Relaxed structures from a DFT study of interstitial Na in Y2O3 (Ia-3)

They can include metastable forms and reference structures, such as a clean host or a free molecule. Learned potentials proposed many of the starting structures, and made any amorphous part.

A periodic cell (NaO48Y32, charge -1), relaxed in r2SCAN:
81
Lattice="0 0 -10.6087 0 10.6087 0 10.6087 0 0" pbc="T T T"
Y 10.562 0.01 -10.571
Y 2.702 2.977 -10.571
Y 5.331 5.297 -10.577
Y 7.929 7.62 -10.573
Y 5.234 10.528 -10.577
Na 10.154 3.308 -10.115
O 3.807 1.348 -9.537
O 6.825 3.886 -9.536
O 9.077 9.253 -9.517
O 1.568 6.701 -9.408
O 9.514 1.538 -9.165
O 6.365 6.772 -9.189
O 4.249 9.075 -9.203
O 6.646 0.999 -9.113
O 3.986 4.253 -9.07
O 9.272 6.379 -9.141
O 1.346 9.57 -9.115
O 1.24 3.68 -9.049
Y 5.302 2.635 -8.259
Y 0.002 7.957 -8.256
Y 7.649 5.3 -7.955
Y 2.33 5.269 -7.897
Y 2.987 10.558 -7.95
Y 8.284 10.607 -7.914
Y 5.298 7.936 -7.595
Y 0.058 2.581 -7.437
O 9.231 4.216 -6.818
O 3.941 6.332 -6.752
O 6.675 9.557 -6.769
O 1.399 0.971 -6.717
O 4.26 1.47 -6.658
O 6.343 3.809 -6.668
O 1.037 6.796 -6.667
O 9.557 9.105 -6.651
O 9.122 1.343 -6.277
O 1.483 3.893 -6.263
O 6.816 6.663 -6.324
O 3.813 9.21 -6.33
Y 2.67 2.293 -5.251
Y 7.93 2.983 -5.295
Y 5.284 5.295 -5.263
Y 10.585 5.31 -5.316
Y 2.657 7.584 -5.286
Y 7.971 8.283 -5.261
Y 5.287 10.582 -5.277
Y 10.603 10.541 -5.234
O 9.138 6.677 -4.257
O 6.774 1.37 -4.245
O 3.798 3.923 -4.245
O 1.526 9.209 -4.222
O 9.542 3.8 -3.964
O 1.022 1.481 -3.902
O 1.399 6.261 -3.942
O 4.252 6.794 -3.875
O 6.342 9.097 -3.909
O 3.91 1.037 -3.783
O 6.665 4.246 -3.804
O 9.223 9.562 -3.771
Y 5.255 2.675 -2.995
Y 0.146 7.859 -2.911
Y 8.257 5.318 -2.661
Y 7.595 10.57 -2.653
Y 2.267 0.028 -2.609
Y 2.904 5.443 -2.513
Y 10.543 2.645 -2.354
Y 5.3 7.942 -2.272
O 9.164 1.054 -1.455
O 6.673 6.336 -1.477
O 3.878 9.556 -1.494
O 6.233 1.439 -1.385
O 4.253 3.832 -1.355
O 1.312 4.166 -1.424
O 9.413 6.881 -1.415
O 0.944 9.302 -1.381
O 8.966 3.881 -1.153
O 1.423 1.431 -0.978
O 6.772 9.229 -1.018
O 3.955 6.701 -0.944
Y 0.26 5.735 -0.264
Y 7.758 2.233 -0.062
Y 2.533 8.236 -0.128

A periodic cell (NaO48Y32, charge +1), relaxed in HSE06:
81
Lattice="0 0 -10.6087 0 10.6087 0 10.6087 0 0" pbc="T T T"
Y 0.01 5.298 -10.594
Y 5.308 10.604 -10.605
O 3.816 1.381 -9.571
O 6.777 3.918 -9.584
O 1.513 6.688 -9.559
O 9.079 9.228 -9.521
O 9.559 1.512 -9.224
O 1.052 3.814 -9.22
O 6.391 6.832 -9.228
O 4.243 9.112 -9.229
O 6.683 1.06 -9.112
O 3.928 4.273 -9.122
O 9.228 6.391 -9.079
O 1.385 9.584 -9.136
Y 5.28 2.647 -8.314
Y 0.116 7.97 -8.309
Y 2.995 0.017 -7.963
Y 7.601 5.188 -7.97
Na 7.957 7.953 -7.954
Y 8.31 0.113 -7.941
Y 2.31 5.287 -7.949
Y 0.024 2.654 -7.597
Y 5.188 7.94 -7.603
O 1.376 1.028 -6.789
O 9.229 4.241 -6.801
O 3.919 6.327 -6.776
O 6.683 9.52 -6.833
O 4.252 1.488 -6.692
O 6.353 3.79 -6.688
O 1.061 6.798 -6.682
O 9.522 9.079 -6.683
O 6.833 6.683 -6.389
O 3.791 9.223 -6.353
O 9.135 1.385 -6.328
O 1.488 3.922 -6.342
Y 5.294 0.005 -5.317
Y 2.649 2.299 -5.296
Y 7.964 2.995 -5.285
Y 5.318 5.295 -5.298
Y 10.603 5.307 -5.308
Y 2.648 7.597 -5.28
Y 0.005 10.593 -5.295
Y 7.942 8.309 -5.188
O 6.789 1.375 -4.274
O 3.821 3.921 -4.266
O 1.489 9.22 -4.252
O 9.112 6.682 -4.242
O 1.039 1.48 -3.922
O 9.572 3.814 -3.923
O 4.274 6.789 -3.928
O 6.328 9.136 -3.918
O 3.921 1.037 -3.822
O 6.69 4.251 -3.814
O 1.38 6.341 -3.816
O 9.224 9.56 -3.791
Y 5.295 2.649 -3.003
Y 0.015 7.948 -2.995
Y 3.004 5.296 -2.654
Y 8.314 5.278 -2.657
Y 2.3 0.007 -2.649
Y 7.598 0.024 -2.646
Y 0.007 2.653 -2.3
Y 5.287 7.963 -2.309
O 9.222 1.051 -1.488
O 1.381 4.265 -1.481
O 6.689 6.351 -1.512
O 3.923 9.569 -1.488
O 6.34 1.487 -1.381
O 4.265 3.822 -1.381
O 9.584 6.775 -1.385
O 1.029 9.121 -1.375
O 3.815 6.691 -1.052
O 6.799 9.229 -1.061
O 1.481 1.381 -1.037
O 9.123 3.928 -1.028
Y 7.971 7.602 -0.115
Y 10.595 0.007 -0.005
Y 7.947 2.308 -0.018
Y 2.654 3.004 -0.007
Y 5.298 5.318 -0.008
Y 2.656 8.313 -0.024

A periodic cell (NaO48Y32, charge -1), relaxed in HSE06:
81
Lattice="0 0 -10.6087 0 10.6087 0 10.6087 0 0" pbc="T T T"
Y 5.267 0.014 -10.604
Y 0.01 5.267 -10.599
Y 2.655 8.31 -10.597
O 6.8 3.932 -9.562
O 3.712 1.391 -9.523
O 1.512 6.657 -9.55
O 9.067 9.193 -9.462
Na 1.246 1.245 -9.372
O 9.566 1.484 -9.236
O 1.091 3.712 -9.224
O 6.34 6.799 -9.223
O 4.258 9.122 -9.189
O 6.656 1.065 -9.103
O 3.943 4.281 -9.148
O 9.257 6.334 -9.136
O 1.378 9.566 -9.132
Y 5.3 2.665 -8.296
Y 0.004 7.958 -8.301
Y 8.309 0.018 -7.958
Y 7.607 5.346 -7.988
Y 2.317 5.3 -7.949
Y 3.083 10.522 -7.862
Y 5.332 7.938 -7.605
Y 10.523 2.751 -7.532
O 1.391 1.091 -6.902
O 9.201 4.323 -6.763
O 3.923 6.335 -6.791
O 6.689 9.573 -6.788
O 4.281 1.466 -6.671
O 6.335 3.824 -6.691
O 1.052 6.8 -6.682
O 9.586 9.131 -6.71
O 9.122 1.425 -6.356
O 6.796 6.689 -6.357
O 1.466 3.943 -6.333
O 3.852 9.201 -6.29
Y 0.015 0.01 -5.348
Y 5.356 0.003 -5.257
Y 2.665 2.318 -5.314
Y 7.938 3.009 -5.282
Y 5.315 5.315 -5.3
Y 0.002 5.357 -5.259
Y 2.625 7.607 -5.269
Y 7.966 8.329 -5.32
O 6.8 1.391 -4.273
O 3.824 3.923 -4.28
O 9.097 6.711 -4.259
O 1.478 9.257 -4.28
O 1.065 1.512 -3.958
O 9.206 9.662 -3.997
O 9.573 3.826 -3.925
O 4.257 6.796 -3.926
O 6.356 9.098 -3.903
O 3.932 1.052 -3.814
O 6.689 4.258 -3.819
O 1.391 6.341 -3.815
Y 5.346 2.625 -3.008
Y 10.451 8.065 -2.932
Y 2.313 0.004 -2.656
Y 3.009 5.333 -2.678
Y 8.328 5.294 -2.648
Y 7.683 10.452 -2.55
Y 0.018 2.655 -2.304
Y 5.294 7.966 -2.287
O 9.194 1.151 -1.546
O 1.426 4.259 -1.492
O 6.711 6.356 -1.517
O 3.905 9.586 -1.483
O 6.334 1.478 -1.357
O 4.323 3.851 -1.414
O 9.662 6.617 -1.408
O 1.151 9.067 -1.422
O 1.485 1.379 -1.049
O 9.132 3.905 -1.028
O 3.826 6.689 -1.041
O 6.617 9.206 -0.953
Y 10.307 10.304 -0.307
Y 8.064 7.682 -0.163
Y 2.752 3.084 -0.092
Y 7.959 2.313 -0.002
Y 5.357 5.355 -0.003

A periodic cell (NaO48Y32, net moment 1 μB), relaxed in HSE06:
81
Lattice="0 0 -10.6087 0 10.6087 0 10.6087 0 0" pbc="T T T"
Y 5.282 0.011 -10.605
Y 7.959 2.313 -10.607
Y 0.01 5.281 -10.603
Y 2.657 8.312 -10.6
O 6.8 3.931 -9.564
O 1.506 6.667 -9.553
O 3.724 1.388 -9.534
O 9.069 9.19 -9.496
Na 1.277 1.277 -9.338
O 9.59 1.462 -9.248
O 1.08 3.724 -9.226
O 3.939 4.28 -9.153
O 6.366 6.806 -9.239
O 4.265 9.116 -9.198
O 1.366 9.59 -9.153
O 6.667 1.061 -9.109
O 9.249 6.334 -9.128
Y 5.3 2.661 -8.301
Y 0.007 7.959 -8.301
Y 8.312 0.014 -7.958
Y 2.313 5.3 -7.954
Y 7.606 5.329 -7.974
Y 3.088 10.521 -7.868
Y 5.336 7.936 -7.606
Y 10.521 2.747 -7.527
O 1.388 1.08 -6.891
O 9.197 4.313 -6.758
O 3.926 6.335 -6.799
O 6.692 9.571 -6.79
O 4.28 1.461 -6.676
O 6.335 3.816 -6.688
O 1.05 6.799 -6.683
O 9.583 9.133 -6.702
O 6.799 6.686 -6.356
O 9.116 1.417 -6.35
O 1.461 3.939 -6.335
O 3.857 9.198 -6.301
Y 0.012 0.01 -5.334
Y 2.661 2.313 -5.315
Y 7.936 3.009 -5.279
Y 5.311 5.311 -5.303
Y 10.606 5.344 -5.27
Y 2.64 7.606 -5.286
Y 7.968 8.32 -5.32
Y 5.345 10.606 -5.27
O 3.815 3.926 -4.279
O 9.102 6.703 -4.252
O 1.486 9.249 -4.28
O 6.807 1.375 -4.248
O 1.061 1.506 -3.947
O 9.571 3.824 -3.922
O 4.258 6.798 -3.928
O 6.362 9.102 -3.912
O 9.224 9.62 -3.925
O 3.931 1.05 -3.815
O 6.686 4.258 -3.816
O 1.376 6.366 -3.808
Y 5.329 2.64 -3.008
Y 10.532 8.007 -2.979
Y 2.314 0.007 -2.656
Y 3.009 5.335 -2.678
Y 8.32 5.294 -2.646
Y 7.636 10.532 -2.607
Y 0.015 2.657 -2.303
Y 5.294 7.968 -2.295
O 9.19 1.119 -1.546
O 1.416 4.265 -1.499
O 6.702 6.362 -1.512
O 3.913 9.583 -1.481
O 6.334 1.486 -1.365
O 4.313 3.857 -1.417
O 9.619 6.689 -1.391
O 1.119 9.069 -1.424
O 1.462 1.366 -1.025
O 9.133 3.912 -1.031
O 3.824 6.692 -1.044
O 6.689 9.223 -0.995
Y 10.347 10.346 -0.269
Y 2.746 3.087 -0.093
Y 8.007 7.635 -0.082
Y 5.344 5.344 -0.008

A periodic cell (NaO48Y32, charge +1), relaxed in DD-RSH-CAM:
81
Lattice="0 0 -10.6087 0 10.6087 0 10.6087 0 0" pbc="T T T"
Y 0.01 5.299 -10.596
Y 5.308 10.604 -10.605
O 3.823 1.384 -9.566
O 6.773 3.916 -9.576
O 1.503 6.692 -9.556
O 9.086 9.222 -9.516
O 9.555 1.503 -9.22
O 1.053 3.824 -9.216
O 6.396 6.825 -9.222
O 4.24 9.119 -9.225
O 6.688 1.063 -9.119
O 3.925 4.269 -9.129
O 9.222 6.396 -9.085
O 1.387 9.576 -9.14
Y 5.281 2.646 -8.317
Y 0.113 7.966 -8.311
Y 2.996 0.016 -7.963
Y 7.599 5.192 -7.967
Na 7.957 7.954 -7.954
Y 8.312 0.109 -7.944
Y 2.308 5.288 -7.949
Y 0.023 2.655 -7.595
Y 5.192 7.943 -7.601
O 1.379 1.032 -6.783
O 9.224 4.238 -6.794
O 3.917 6.335 -6.772
O 6.689 9.514 -6.826
O 4.25 1.478 -6.695
O 6.356 3.799 -6.692
O 1.064 6.791 -6.687
O 9.517 9.085 -6.69
O 6.826 6.689 -6.394
O 3.801 9.219 -6.356
O 9.139 1.386 -6.336
O 1.481 3.919 -6.347
Y 5.295 0.004 -5.315
Y 2.65 2.296 -5.297
Y 7.964 2.996 -5.286
Y 5.316 5.296 -5.299
Y 10.603 5.306 -5.308
Y 2.647 7.595 -5.281
Y 0.004 10.596 -5.296
Y 7.945 8.312 -5.191
O 6.783 1.378 -4.27
O 3.829 3.918 -4.262
O 9.12 6.686 -4.24
O 1.479 9.216 -4.25
O 1.042 1.472 -3.919
O 9.568 3.821 -3.92
O 4.27 6.783 -3.925
O 6.336 9.14 -3.917
O 3.918 1.04 -3.83
O 6.694 4.249 -3.824
O 1.383 6.345 -3.824
O 9.22 9.557 -3.8
Y 5.296 2.65 -3.006
Y 0.014 7.948 -2.996
Y 3.006 5.297 -2.654
Y 8.317 5.279 -2.658
Y 2.297 0.006 -2.649
Y 7.596 0.023 -2.645
Y 0.007 2.653 -2.298
Y 5.289 7.963 -2.308
O 9.218 1.053 -1.478
O 1.385 4.262 -1.474
O 6.693 6.355 -1.503
O 3.92 9.565 -1.48
O 6.344 1.48 -1.384
O 4.262 3.83 -1.385
O 9.575 6.771 -1.386
O 1.033 9.127 -1.378
O 3.825 6.695 -1.054
O 6.792 9.224 -1.064
O 1.474 1.384 -1.041
O 9.13 3.925 -1.032
Y 7.968 7.6 -0.111
Y 10.597 0.006 -0.004
Y 7.947 2.306 -0.018
Y 2.654 3.007 -0.006
Y 5.299 5.316 -0.007
Y 2.657 8.316 -0.022

A periodic cell (NaO48Y32, charge -1), relaxed in DD-RSH-CAM:
81
Lattice="0 0 -10.6087 0 10.6087 0 10.6087 0 0" pbc="T T T"
Y 5.267 0.015 -10.604
Y 0.01 5.267 -10.6
Y 2.656 8.314 -10.596
O 6.794 3.928 -9.561
O 3.716 1.396 -9.52
O 1.505 6.661 -9.547
O 9.074 9.191 -9.459
Na 1.246 1.245 -9.374
O 9.567 1.477 -9.231
O 1.094 3.718 -9.218
O 3.939 4.279 -9.155
O 6.344 6.793 -9.22
O 4.255 9.13 -9.185
O 6.66 1.067 -9.109
O 9.252 6.337 -9.143
O 1.38 9.568 -9.14
Y 5.301 2.666 -8.301
Y 0.004 7.959 -8.306
Y 8.314 0.018 -7.959
Y 7.604 5.345 -7.988
Y 2.314 5.301 -7.949
Y 3.085 10.526 -7.865
Y 5.332 7.938 -7.603
Y 10.525 2.748 -7.529
O 1.395 1.093 -6.897
O 9.198 4.317 -6.757
O 3.919 6.338 -6.784
O 6.693 9.571 -6.782
O 4.278 1.459 -6.676
O 6.338 3.829 -6.696
O 1.054 6.793 -6.687
O 9.585 9.138 -6.714
O 9.129 1.428 -6.358
O 6.788 6.692 -6.359
O 1.46 3.939 -6.336
O 3.858 9.198 -6.297
Y 0.015 0.01 -5.347
Y 5.355 0.002 -5.257
Y 2.665 2.314 -5.314
Y 7.938 3.012 -5.282
Y 5.314 5.313 -5.3
Y 0.002 5.356 -5.259
Y 2.627 7.604 -5.27
Y 7.966 8.331 -5.32
O 6.793 1.394 -4.271
O 3.83 3.919 -4.277
O 9.106 6.715 -4.257
O 1.47 9.252 -4.278
O 1.067 1.506 -3.954
O 9.203 9.659 -4.006
O 9.571 3.832 -3.92
O 4.255 6.789 -3.922
O 6.358 9.105 -3.9
O 3.928 1.054 -3.82
O 6.693 4.255 -3.825
O 1.395 6.343 -3.822
Y 5.345 2.626 -3.011
Y 10.45 8.066 -2.932
Y 2.308 0.005 -2.655
Y 3.012 5.333 -2.677
Y 8.332 5.294 -2.648
Y 7.682 10.45 -2.548
Y 0.019 2.655 -2.3
Y 5.294 7.967 -2.282
O 9.192 1.155 -1.539
O 1.429 4.257 -1.485
O 6.715 6.357 -1.509
O 3.9 9.585 -1.476
O 6.337 1.471 -1.363
O 4.318 3.858 -1.416
O 9.659 6.607 -1.411
O 1.155 9.075 -1.423
O 1.478 1.383 -1.049
O 9.139 3.899 -1.029
O 3.833 6.694 -1.043
O 6.607 9.203 -0.954
Y 10.307 10.306 -0.306
Y 8.066 7.682 -0.165
Y 2.75 3.087 -0.09
Y 7.959 2.307 -0.001
Y 5.357 5.356 -0.003

A periodic cell (NaO48Y32, net moment 1 μB), relaxed in DD-RSH-CAM:
81
Lattice="0 0 -10.6087 0 10.6087 0 10.6087 0 0" pbc="T T T"
Y 7.96 2.311 -10.608
Y 0.006 5.283 -10.603
Y 2.656 8.316 -10.6
O 6.793 3.928 -9.562
O 1.497 6.672 -9.551
O 3.73 1.393 -9.533
O 9.078 9.19 -9.496
Na 1.276 1.276 -9.338
O 9.59 1.456 -9.244
O 1.081 3.73 -9.222
O 3.935 4.277 -9.158
O 6.366 6.797 -9.233
O 4.263 9.125 -9.195
O 1.37 9.59 -9.159
O 6.672 1.063 -9.118
O 9.244 6.339 -9.134
Y 5.302 2.661 -8.305
Y 0.007 7.96 -8.303
Y 8.316 0.014 -7.958
Y 2.309 5.302 -7.953
Y 7.604 5.327 -7.974
Y 3.091 10.526 -7.871
Y 5.334 7.936 -7.603
Y 10.526 2.743 -7.524
O 1.393 1.081 -6.885
O 9.197 4.305 -6.754
O 3.922 6.338 -6.792
O 6.697 9.567 -6.784
O 4.278 1.456 -6.68
O 6.338 3.823 -6.693
O 1.052 6.792 -6.686
O 9.58 9.14 -6.706
O 9.125 1.419 -6.352
O 6.791 6.689 -6.36
O 1.456 3.935 -6.337
O 3.861 9.198 -6.309
Y 0.011 0.006 -5.332
Y 2.661 2.309 -5.313
Y 7.936 3.011 -5.28
Y 5.31 5.309 -5.305
Y 10.607 5.343 -5.27
Y 2.64 7.604 -5.287
Y 7.968 8.322 -5.319
Y 5.345 10.607 -5.272
O 3.822 3.922 -4.276
O 1.48 9.245 -4.276
O 6.798 1.381 -4.248
O 9.111 6.705 -4.249
O 1.064 1.497 -3.943
O 9.567 3.83 -3.918
O 4.254 6.791 -3.925
O 6.365 9.111 -3.909
O 9.222 9.615 -3.933
O 3.928 1.052 -3.822
O 6.689 4.254 -3.823
O 1.381 6.366 -3.817
Y 5.327 2.64 -3.011
Y 10.533 8.006 -2.978
Y 2.311 0.007 -2.655
Y 3.011 5.334 -2.678
Y 8.322 5.295 -2.646
Y 7.636 10.533 -2.608
Y 0.014 2.656 -2.298
Y 5.295 7.968 -2.292
O 9.19 1.119 -1.536
O 1.419 4.262 -1.489
O 6.705 6.365 -1.503
O 3.909 9.58 -1.475
O 6.339 1.48 -1.37
O 4.305 3.86 -1.417
O 9.614 6.681 -1.393
O 1.119 9.078 -1.425
O 1.456 1.37 -1.025
O 9.14 3.908 -1.034
O 3.83 6.696 -1.048
O 6.681 9.221 -1
Y 10.35 10.35 -0.265
Y 2.743 3.091 -0.088
Y 8.006 7.636 -0.082
Y 5.283 0.011 0
Y 5.343 5.344 -0.007
